Relaxed structures: Rh3Ni2CuAl6

In Rh3Ni2CuAl6, one Rh atom in 9 (site 1 of 2) was replaced by Ru, Pd or Ag. All runs used one cell of 36 atoms, in which the atoms and the lattice relaxed.

Rh3Ni2CuAl6 (C2/m), relaxed in r2SCAN:
{"group": "C2/m", "cell": {"a": 8.33, "b": 5.893, "c": 6.604, "beta": 108.94}, "sites": [["Al", "4e", 0.25, 0.25, 0], ["Al", "8j", 0.0836, 0.2539, 0.3381], ["Cu", "2a", 0, 0, 0], ["Ni", "4i", 0.1676, 0.5, 0.6715], ["Rh", "2b", 0, 0.5, 0], ["Rh", "4i", 0.1672, 0, 0.6656]]}

Rh3Ni2CuAl6 (C2/m), relaxed in PBEsol:
{"group": "C2/m", "cell": {"a": 8.319, "b": 5.885, "c": 6.596, "beta": 108.95}, "sites": [["Al", "4e", 0.25, 0.25, 0], ["Al", "8j", 0.0835, 0.254, 0.3382], ["Cu", "2a", 0, 0, 0], ["Ni", "4i", 0.1682, 0.5, 0.672], ["Rh", "2b", 0, 0.5, 0], ["Rh", "4i", 0.1671, 0, 0.6657]]}

Rh3Ni2CuAl6 (C2/m), relaxed in HSE06:
{"group": "C2/m", "cell": {"a": 8.303, "b": 5.93, "c": 6.619, "beta": 109.88}, "sites": [["Al", "4e", 0.25, 0.25, 0], ["Al", "8j", 0.0832, 0.2554, 0.3395], ["Cu", "2a", 0, 0, 0], ["Ni", "4i", 0.169, 0.5, 0.673], ["Rh", "2b", 0, 0.5, 0], ["Rh", "4i", 0.1674, 0, 0.665]]}

Ru substituting for Rh (site 1 of 2) in Rh3Ni2CuAl6 (C2/m), 1 in 9, relaxed in r2SCAN:
36
Lattice="-2.1182 0 6.269 8.3446 0 -0.0428 -4.1723 8.8017 0.0214" pbc="T T T"
Cu -0.008 0 0.037
Al 2.089 1.468 -0.003
Al 6.258 1.464 -0.027
Al 2.085 4.406 -0.01
Al 6.258 4.396 -0.031
Al -2.083 7.334 0.019
Al 2.086 7.338 -0.006
Ni 2.083 0 2.045
Ni 6.251 2.924 2.029
Ni 2.078 5.878 2.05
Ru 6.247 0 2.053
Al 4.16 1.444 2.083
Al -0.022 1.487 2.126
Rh 2.067 2.947 2.082
Al -0.02 4.38 2.116
Al 4.153 4.422 2.094
Rh -2.105 5.855 2.104
Al 4.15 7.315 2.105
Al -0.013 7.358 2.105
Ni 4.151 0 4.148
Al 2.069 1.445 4.123
Al -2.1 1.483 4.149
Al 2.073 4.429 4.132
Al 2.072 7.318 4.127
Al -2.103 7.356 4.144
Rh -0.019 0 4.19
Ni -0.017 2.94 4.208
Rh 4.151 2.929 4.153
Al -2.1 4.373 4.154
Ni -4.189 5.861 4.229
Rh -0.021 5.872 4.174
Rh 2.061 0 6.224
Cu 2.047 2.939 6.236
Rh 2.059 5.87 6.24
Rh -2.114 2.932 6.262
Cu -2.125 5.862 6.258

Ru substituting for Rh (site 1 of 2) in Rh3Ni2CuAl6 (C2/m), 1 in 9, relaxed in PBEsol:
36
Lattice="-2.121 0 6.2611 8.3308 0 -0.0511 -4.1654 8.7952 0.0256" pbc="T T T"
Cu -0.007 0 0.039
Al 2.085 1.467 -0.005
Al 6.248 1.463 -0.034
Al 2.082 4.403 -0.011
Al 6.247 4.392 -0.037
Al -2.08 7.328 0.021
Al 2.082 7.332 -0.008
Ni 2.072 0 2.036
Ru 6.235 0 2.043
Ni 6.234 2.923 2.015
Ni 2.069 5.873 2.041
Al 4.15 1.443 2.076
Al -0.026 1.488 2.124
Rh 2.062 2.944 2.077
Al -0.022 4.376 2.113
Al 4.143 4.419 2.087
Rh -2.103 5.851 2.102
Al 4.14 7.307 2.099
Al -0.015 7.352 2.101
Ni 4.143 0 4.141
Al 2.062 1.444 4.114
Al -2.1 1.483 4.144
Rh 4.14 2.926 4.143
Al -2.099 4.368 4.148
Al 2.066 4.427 4.123
Al 2.065 7.313 4.118
Al -2.103 7.352 4.14
Rh -0.024 0 4.183
Ni -0.016 2.939 4.205
Ni -4.182 5.856 4.23
Rh -0.026 5.869 4.168
Rh 2.05 0 6.212
Cu 2.037 2.938 6.224
Cu -2.128 5.857 6.25
Rh 2.049 5.866 6.228
Rh -2.116 2.929 6.254

Ru substituting for Rh (site 1 of 2) in Rh3Ni2CuAl6 (C2/m), 1 in 9, relaxed in HSE06:
36
Lattice="-2.1664 0 6.2765 8.3316 0 -0.1114 -4.1658 8.8209 0.0557" pbc="T T T"
Al 6.25 1.466 -0.075
Al 2.086 1.47 -0.016
Al -2.08 7.351 0.04
Al 2.084 7.355 -0.019
Cu -0.008 0 0.051
Ni 2.06 0 2.01
Ru 6.216 0 2.001
Ni 6.216 2.917 1.969
Ni 2.05 5.904 2.024
Al 4.128 1.437 2.051
Al -0.043 1.494 2.133
Rh 2.043 2.973 2.065
Al -0.044 4.381 2.123
Al 4.121 4.44 2.067
Rh -2.122 5.848 2.121
Al 4.123 7.327 2.078
Al -0.038 7.384 2.106
Ni 4.117 0 4.106
Al 2.036 1.44 4.084
Rh 4.112 2.935 4.113
Al 2.041 4.45 4.103
Al 2.041 7.329 4.096
Al -2.13 7.381 4.14
Rh -0.054 0 4.186
Al -2.125 1.492 4.151
Ni -0.04 2.946 4.209
Al -2.125 4.371 4.159
Rh -0.054 5.886 4.169
Ni -4.206 5.875 4.264
Rh 2.013 0 6.186
Cu 1.992 2.942 6.207
Al -0.084 4.415 6.248
Al 4.082 4.406 6.192
Rh 2.003 5.879 6.213
Rh -2.163 2.942 6.268
Cu -2.174 5.879 6.263

Pd substituting for Rh (site 1 of 2) in Rh3Ni2CuAl6 (C2/m), 1 in 9, relaxed in r2SCAN:
36
Lattice="-2.0832 0 6.2612 8.3511 0 0.0061 -4.1756 8.8303 -0.003" pbc="T T T"
Rh 4.166 0 0.018
Cu 4.18 2.941 0.01
Rh -0.003 2.95 0.008
Cu 0.004 5.89 0.007
Rh 4.173 5.88 0.011
Ni 2.088 0 2.063
Pd 6.26 0 2.1
Al 0.008 1.506 2.114
Al 4.157 1.458 2.125
Rh 2.086 2.936 2.095
Ni -2.083 2.965 2.054
Al -0.004 4.391 2.117
Al 4.172 4.439 2.12
Rh -2.09 5.894 2.092
Ni 2.092 5.866 2.057
Al -4.167 7.324 2.111
Al -0.019 7.373 2.122
Al -2.077 4.399 4.146
Al 2.098 4.432 4.149
Rh 0.01 0 4.158
Ni 4.173 0 4.229
Al 2.1 1.448 4.156
Al -2.076 1.511 4.157
Ni -0.005 2.939 4.202
Rh 4.189 2.954 4.162
Ni -4.181 5.892 4.199
Rh 0.014 5.876 4.159
Al 2.099 7.319 4.16
Al -2.076 7.382 4.153
Cu 6.273 0 6.237
Al 4.177 1.486 6.249
Al 0.001 7.344 6.246
Al 0.003 1.472 6.256
Al -4.171 4.42 6.256
Al 0.005 4.41 6.259
Al -4.172 7.358 6.253

Pd substituting for Rh (site 1 of 2) in Rh3Ni2CuAl6 (C2/m), 1 in 9, relaxed in PBEsol:
36
Lattice="-2.0872 0 6.2557 8.3393 0 -0.0032 -4.1696 8.8167 0.0016" pbc="T T T"
Rh 4.162 0 0.013
Rh -0.003 2.946 0.008
Cu 4.174 2.936 0.005
Cu 0.004 5.88 0.007
Rh 4.167 5.87 0.007
Ni 6.252 2.958 2.047
Ni 2.083 5.859 2.048
Ni 2.078 0 2.054
Pd 6.247 0 2.092
Al 0.004 1.503 2.112
Al 4.147 1.454 2.119
Rh 2.08 2.933 2.089
Al -0.008 4.384 2.115
Al 4.162 4.433 2.114
Rh -2.089 5.883 2.091
Al 4.174 7.313 2.11
Al -0.023 7.362 2.12
Al 2.093 1.445 4.148
Al -2.078 4.391 4.143
Al 2.092 4.425 4.141
Al -2.077 7.371 4.149
Rh 0.004 0 4.154
Ni 4.168 0 4.222
Al -2.077 1.51 4.153
Ni -0.005 2.935 4.2
Rh 4.178 2.949 4.153
Ni -4.175 5.882 4.202
Rh 0.009 5.868 4.155
Al 2.093 7.307 4.151
Cu 6.258 0 6.222
Al -0.003 1.47 6.249
Al 4.165 1.483 6.238
Al -0.005 7.334 6.24
Al -4.172 4.414 6.253
Al -0.002 4.403 6.251
Al -4.173 7.347 6.25

Pd substituting for Rh (site 1 of 2) in Rh3Ni2CuAl6 (C2/m), 1 in 9, relaxed in HSE06:
36
Lattice="-2.1529 0 6.2593 8.3084 0 -0.101 -4.1542 8.9182 0.0505" pbc="T T T"
Rh 4.146 0 -0.029
Rh -0.003 2.984 0.008
Cu 4.161 2.97 -0.043
Cu 0.006 5.948 0.008
Rh 4.151 5.934 -0.042
Ni 2.036 0 2.013
Pd 6.192 0 2.019
Ni 6.2 2.998 1.959
Ni 2.046 5.921 2.01
Al -0.023 1.532 2.11
Al 4.094 1.464 2.075
Rh 2.043 2.973 2.064
Al -0.039 4.425 2.116
Al 4.115 4.493 2.065
Rh -2.112 5.945 2.115
Al 4.131 7.386 2.06
Al -0.06 7.455 2.125
Rh -0.042 0 4.129
Al 2.043 1.451 4.102
Rh 4.121 2.99 4.084
Al -2.111 4.434 4.146
Al 2.043 4.484 4.096
Rh -0.034 5.928 4.134
Al 2.041 7.378 4.108
Ni 4.108 0 4.176
Al -2.113 1.54 4.158
Ni -0.05 2.97 4.193
Ni -4.205 5.949 4.244
Al -2.111 7.467 4.153
Cu 6.166 0 6.118
Al -0.075 1.485 6.227
Al 4.078 1.502 6.163
Al -0.075 4.453 6.229
Al -0.076 7.416 6.214
Al -4.229 4.465 6.28
Al -4.23 7.433 6.278

Ag substituting for Rh (site 1 of 2) in Rh3Ni2CuAl6 (C2/m), 1 in 9, relaxed in r2SCAN:
36
Lattice="-2.0899 0 6.2767 8.3721 0 0.0042 -4.186 8.8491 -0.0021" pbc="T T T"
Rh 4.18 0 0.015
Rh -0.005 2.966 0.019
Rh 4.181 5.883 0.022
Ni 2.085 0 2.066
Ag 6.274 0 2.102
Al 0.04 1.53 2.129
Al 4.131 1.479 2.122
Rh 2.09 2.965 2.102
Ni 6.282 2.96 2.065
Al -0.006 4.4 2.122
Al 4.18 4.449 2.124
Rh -2.096 5.884 2.1
Ni 2.096 5.89 2.063
Al -4.146 7.319 2.126
Al -0.055 7.37 2.12
Rh 0.001 0 4.171
Ni 4.183 0 4.223
Al -2.076 1.537 4.201
Al 2.104 1.451 4.164
Ni 0.003 2.947 4.222
Rh 4.205 2.97 4.158
Al -2.077 4.405 4.16
Al 2.109 4.444 4.162
Ni -4.183 5.902 4.22
Rh 0.019 5.88 4.156
Al 2.11 7.312 4.203
Al -2.082 7.398 4.162
Al 4.181 1.509 6.227
Al -0.005 7.34 6.225
Cu -2.081 0 6.256
Al 0.002 1.475 6.275
Cu 2.092 2.948 6.277
Al -0.001 4.424 6.272
Al 4.185 4.426 6.274
Cu -2.094 5.901 6.275
Al -4.184 7.374 6.272

Ag substituting for Rh (site 1 of 2) in Rh3Ni2CuAl6 (C2/m), 1 in 9, relaxed in PBEsol:
36
Lattice="-2.0892 0 6.2668 8.3556 0 -0.0004 -4.1778 8.8424 0.0002" pbc="T T T"
Rh 4.172 0 0.013
Rh -0.005 2.965 0.02
Rh 4.173 5.878 0.02
Ni 2.075 0 2.056
Ag 6.259 0 2.097
Al 0.036 1.528 2.125
Al 4.121 1.477 2.116
Rh 2.085 2.965 2.096
Ni 6.263 2.955 2.053
Al -0.008 4.396 2.119
Al 4.169 4.447 2.119
Rh -2.093 5.877 2.096
Ni 2.086 5.887 2.053
Al -4.142 7.314 2.125
Al -0.057 7.366 2.116
Rh 4.193 2.967 4.149
Rh 0.016 5.876 4.149
Rh -0.001 0 4.164
Ni 4.178 0 4.216
Al 2.098 1.449 4.154
Al -2.072 1.537 4.193
Ni 0.007 2.945 4.22
Al -2.074 4.401 4.154
Al 2.104 4.442 4.153
Ni -4.171 5.897 4.22
Al 2.105 7.306 4.193
Al -2.08 7.393 4.155
Cu -2.079 0 6.245
Al 4.171 1.507 6.215
Al -0.007 7.336 6.216
Al -0.001 1.475 6.264
Cu 2.085 2.946 6.264
Al -0.004 4.42 6.261
Al 4.174 4.422 6.261
Cu -2.093 5.896 6.264
Al -4.179 7.368 6.264

Ag substituting for Rh (site 1 of 2) in Rh3Ni2CuAl6 (C2/m), 1 in 9, relaxed in HSE06:
36
Lattice="-2.1327 0 6.2673 8.3332 0 -0.0658 -4.1666 8.933 0.0329" pbc="T T T"
Rh 4.165 0 -0.01
Rh -0.005 3.006 0.019
Cu 4.165 2.971 -0.032
Rh 4.162 5.927 -0.014
Cu -0.002 5.962 0.001
Ni 2.046 0 2.028
Ag 6.221 0 2.044
Ni 6.231 2.978 1.992
Ni 2.064 5.954 2.025
Al 4.074 1.484 2.094
Al 0.028 1.552 2.12
Rh 2.059 3.014 2.082
Al -0.031 4.432 2.121
Al 4.136 4.501 2.088
Rh -2.108 5.919 2.115
Al -0.093 7.449 2.127
Al -4.139 7.381 2.153
Rh -0.04 0 4.138
Al 2.063 1.451 4.122
Rh 4.158 3.013 4.1
Al 2.073 4.493 4.122
Rh -0.008 5.92 4.132
Ni 4.134 0 4.192
Al -2.099 1.566 4.196
Ni -0.027 2.968 4.215
Al -2.093 4.44 4.155
Ni -4.194 5.965 4.248
Al 2.068 7.367 4.163
Al -2.104 7.482 4.155
Cu -2.12 0 6.231
Al 4.115 1.527 6.155
Al -0.052 4.464 6.244
Al 4.114 4.469 6.211
Al -0.052 7.406 6.188
Al -0.048 1.483 6.25
Al -4.215 7.45 6.283
